Hexagonal Co9NiIr2 from first principles

This crystal was built from Co3Ni (P-6m2) by replacing 66.7% of the Ni by Ir in an ordered pattern.

Structure relaxed by r2SCAN in a DFT program. Relaxed separately: the hybrid HSE06, PBEsol and the machine-learned potential MACE-MPA-0.

Computing times, on virtual CPUs of a shared Intel Xeon server
Method | k-points | One run
r2SCAN | 9×9×4 | 5.1 min on 2 CPUs
PBEsol | 9×9×4 | 2.8 min on 1 CPU
r2SCAN+rVV10 | 9×9×4 | 2.3 min on 2 CPUs
HSE06 | 9×9×4 | 2.7 min on 16 CPUs
MACE-MPA-0 | n/a | under 1 s on 1 CPU
PBEsol+DMFT (w2dynamics) | 12×12×6 | not given
One run is the wall time to compute the 12-atom cell from scratch, at fixed geometry with those k-points, plus any analysis of its bands, orbitals and charges, which differs between methods. DMFT's k-points and times are for primitive cells, which can have fewer atoms, and one run covers its bands and all the iterations of its loop.

r2SCAN tends to overstate a metal's moments. HSE06 tends to make a metal's bands too wide and its moments too large, so a GGA is often nearer to measurement. The density of states is a broadened average over interpolated bands, and can be 20% or more from the value at the Fermi level itself. Bulk Co9NiIr2 was computed with parallel spins. At its relaxed geometry under PBEsol, the lower of two antiparallel starts ends within 15 meV per magnetic atom, so the true order is left open. A review of the runs doubts the spin moment per atom, volume per atom, formation energy and density of states from HSE06, as the run may have ended in a false, metastable or unconverged electronic or spin state.

The crystal is hexagonal, P-62m (No. 189), with a = 4.404 Å, c = 8.177 Å. Its sites are Co 1a (0, 0, 0), 2c (1/3, 2/3, 0), 6i (0, 0.6704, 0.241); Ni 1b (0, 0, 1/2); Ir 2d (1/3, 2/3, 1/2).

Property | r2SCAN | HSE06 | PBEsol | MACE-MPA-0
Formation energy (eV/atom) | −0.005 | −0.087 | 0.019 | 0.016
Spin moment per atom (μB) | 1.49 | 1.65 | 1.23 | n/a
Volume per atom (Å³) | 11.45 | 12.33 | 11.12 | 11.67
Bulk modulus (GPa) | n/a | n/a | 253 | 227
Density of states within 0.4 eV of E_F (states/eV per atom) | 0.81 | 0.30 | 1.10 | n/a
Shear modulus (GPa) | n/a | n/a | 127 | 106
Debye temperature from elasticity (K) | n/a | n/a | 481 | 444

It has no band gap in r2SCAN, and the states at the Fermi level are mainly Co d. It has none in HSE06 either. Dynamical mean-field theory (PBEsol+DMFT in w2dynamics; U = 7.3 eV and J = 0.88 eV on Co d; U = 8.5 eV and J = 0.93 eV on Ni d) describes the paramagnet at 600 K. Such results depend on U and J. The paramagnet is a Fermi liquid. It has a mass enhancement of 2.2 and unscreened d moments of up to 0.9 μB.

At 0 K, r2SCAN finds no imaginary vibration at the zone centre. Its r2SCAN energy of mixing from Co3Ni and Co3Ir in the P-6m2 structure is −27 meV/atom.